Relaxed structures: InCu3O2

Films of InCu3O2 with (100) faces were cut to different thicknesses. Each has the bulk's composition, and bare surfaces. Indices refer to the conventional cell of the ordered crystal (P2). The in-plane lattice was held at the bulk's, and all atoms relaxed.

The (100) surface of InCu3O2 (P2), 4.6 Å film, relaxed in PBE (VASP):
12
Lattice="4.3913 0 0 0 9.6913 0 0 0 17.0794" pbc="T T F"
In 3.694 5.46 7.031
O 4.273 2.067 7.097
Cu 0.909 0.59 7.589
Cu 1.149 3.186 7.795
Cu 3.108 1.133 8.231
O 2.359 4.377 8.54
O 2.113 9.223 8.54
Cu 3.108 7.621 8.849
Cu 1.149 5.569 9.284
Cu 0.909 8.164 9.49
In 3.694 3.295 10.049
O 4.273 6.687 9.983

The (100) surface of InCu3O2 (P2), 9.1 Å film, relaxed in PBE (VASP):
24
Lattice="4.3913 0 0 0 9.6913 0 0 0 21.6361" pbc="T T F"
In 2.995 6.438 7.065
O 4.159 2.078 7.833
Cu 0.773 7.729 7.851
Cu 1.15 3.256 7.984
Cu 3.413 0.453 8.224
O 2.352 4.636 8.279
O 2.22 8.808 8.739
Cu 1.221 5.644 9.414
In 3.386 3.002 9.676
Cu 3.391 7.718 9.756
Cu 1.169 0.151 9.919
O 0.119 6.502 10.661
O 0.119 1.315 10.975
Cu 1.169 7.666 11.717
Cu 3.391 0.099 11.88
In 3.386 4.816 11.96
Cu 1.221 2.174 12.222
O 2.22 8.701 12.897
O 2.352 3.182 13.357
Cu 3.413 7.364 13.412
Cu 1.15 4.562 13.652
Cu 0.773 0.089 13.785
O 4.159 5.74 13.803
In 2.995 1.38 14.571

The (100) surface of InCu3O2 (P2), 13.7 Å film, relaxed in PBE (VASP):
36
Lattice="4.3913 0 0 0 9.6913 0 0 0 26.1927" pbc="T T F"
In 3.151 6.466 7.066
O 4.212 2.024 7.751
Cu 1.122 3.29 7.821
Cu 0.81 7.869 7.853
O 2.249 4.746 8.01
Cu 3.534 0.374 8.123
O 2.312 8.775 8.717
Cu 1.222 5.682 9.273
In 3.325 2.902 9.597
Cu 3.484 7.708 9.766
Cu 1.167 9.657 9.951
O 0.235 6.491 10.618
O 4.326 0.973 10.936
Cu 1.358 7.417 11.787
In 3.105 4.964 11.968
Cu 3.384 9.477 12.013
Cu 0.711 2.197 12.093
O 1.623 3.44 13.096
O 2.401 8.286 13.096
Cu 0.711 4.683 14.099
In 3.105 1.917 14.224
Cu 3.384 7.095 14.18
Cu 1.358 9.155 14.405
O 4.326 5.908 15.257
O 0.235 0.39 15.575
Cu 1.167 6.915 16.242
Cu 3.484 8.865 16.427
In 3.325 3.978 16.595
Cu 1.222 1.199 16.92
O 2.312 7.797 17.476
Cu 3.534 6.507 18.07
O 2.249 2.134 18.182
Cu 0.81 8.703 18.34
Cu 1.122 3.591 18.372
O 4.212 4.857 18.442
In 3.151 0.415 19.127
